Crystal record: Zn2SnSeS3 (Cm)

Zn2SnSeS3 was modelled from Zn2SnSe4 (P-42m) by replacing 75% of the Se by S in an ordered pattern.

Method
VASP relaxed the cell in HSE06, with PBE PAW potentials (S, Zn, Se, Sn_d), a 450 eV cutoff, Gaussian smearing of 0.02 eV, 25% exact exchange screened at 0.2 1/Å, and energies, forces and stresses corrected to twice the k-points along each axis by r2SCAN's change. A copy was also relaxed with r2SCAN (VASP) and the machine-learned potential PET-MAD-S 1.6.

Computing times, on virtual CPUs of a shared Intel Xeon server
Method | k-points | One run
HSE06 (VASP) | 3×3×3 | 3.4 min on 4 CPUs
r2SCAN (VASP) | 5×5×5 | 3.4 min on 2 CPUs
HSEsol (VASP) | 3×3×3 | 84 s on 6 CPUs
PET-MAD-S 1.6 | n/a | under 1 s on 1 CPU
One run is the wall time to compute the 7-atom cell from scratch, at fixed geometry with those k-points, plus any analysis of its bands, orbitals and charges, which differs between methods. Semilocal runs correct the energies, forces and stresses of HSE06 (VASP) for a coarse k-mesh, and a single run's time leaves them out.

The formation energy's elemental references include the S8 molecule. Optical values are for the mean permittivity over polarisations, from direct transitions, broadened by 0.1 eV or more, and lack excitons, local fields and phonons. They have a k-mesh of their own (8×8×8), which can leave them a few per cent off. For HSE06 they come from its own bands, often on a coarser mesh. The onset of absorption is not the band gap. In tests on known crystals, it was typically 23% too low in PBEsol and 8% too low in r2SCAN, but 9% too high with the hybrid HSE06. The HSE06 k-mesh is coarse, which can put its gap about 0.1 eV off.

Structure
The crystal is monoclinic (Cm). Its primitive cell in extended XYZ format, in Å:
7
Lattice="5.5194 -0.037 0.0363 -0.037 5.5194 0.0363 0.0361 0.0361 5.3697" pbc="T T T"
Zn -0.003 2.729 0.04
Zn 2.729 -0.003 0.04
S 4.156 1.297 1.4
S 1.325 1.325 4.047
S 1.297 4.156 1.4
Se 4.286 4.286 4
Sn 2.748 2.748 2.715

Stability
At 0 K, PET-MAD-S 1.6 finds no imaginary vibration in a supercell of 56 atoms.

Properties
Property | Method and value
Band gap (eV) | HSE06 gives 2.05, r2SCAN gives 1.36
Formation energy (eV/atom) | HSE06 gives −0.667, r2SCAN gives −0.705, PET-MAD-S 1.6 gives −0.732
Volume per atom (Å³) | HSE06 gives 23.37, r2SCAN gives 23.05, PET-MAD-S 1.6 gives 23.15
Onset of strong absorption (10 per μm), in eV | HSE06 gives 3.44, r2SCAN gives 2.78

In HSE06 the gap is direct; the valence edge is mainly S p and Se p. SOGGA11 in the program VASP disagrees on the volume per atom, giving 26.21 Å³. Local-orbital PBEsol in the program SIESTA disagrees on the band gap, giving 0.65 eV.